Computed properties of Cd2In3ScO8 (R-3m)

Cd2In3ScO8 was derived from Mg2In3AlO8 (R-3m; itself made from MgIn2O4 by substitution) by replacing Mg by Cd, then replacing Al by Sc.

How was it computed?
Structure relaxed by PBEsol in the program VASP. Also run on that structure: LAK (VASP). Relaxed separately: the machine-learned potential MACE-MPA-0.

Computing times, on virtual CPUs of a shared server
Method | k-points | One run
PBEsol (VASP) | 5×5×5 | 4.2 min on 2 CPUs
LAK (VASP) | 5×5×5 | 5 min on 8 CPUs
MACE-MPA-0 | n/a | under 1 s on 1 CPU
One run is the wall time to compute the 14-atom cell from scratch, at fixed geometry with those k-points, plus any analysis of its bands, orbitals and charges, which differs between methods.

Where are the atoms?
The crystal is trigonal (R-3m). Its primitive cell in POSCAR format:
Cd2In3ScO8
1.0
3.2503 1.8765 5.2453
-3.2503 1.8765 5.2453
0 -3.7531 5.2453
O Cd Sc In
8 2 1 3
Direct
0.2369 0.2369 0.2369
0.7677 0.2094 0.7677
0.2094 0.7677 0.7677
0.7677 0.7677 0.2094
0.7906 0.2323 0.2323
0.2323 0.2323 0.7906
0.7631 0.7631 0.7631
0.2323 0.7906 0.2323
0.6231 0.6231 0.6231
0.3769 0.3769 0.3769
0 0 0
0 0.5 0
0 0 0.5
0.5 0 0

What does the calculation predict?
Band gap (eV): PBEsol gives 1.40, LAK gives 2.21
Formation energy (eV/atom): PBEsol gives −1.860, MACE-MPA-0 gives −1.937
Volume per atom (Å³): PBEsol gives 13.71, MACE-MPA-0 gives 14.21
Bulk modulus (GPa): MACE-MPA-0 gives 128
Harmonic-mean electron mass (m_e): PBEsol gives 0.214
Harmonic-mean hole mass (m_e): PBEsol gives 1.30

In PBEsol the gap is indirect; the valence edge is mainly O p; the conduction edge is mainly In s, O s and Cd s.

What is known of its stability?
At 0 K, MACE-MPA-0 finds no imaginary vibration at the zone centre.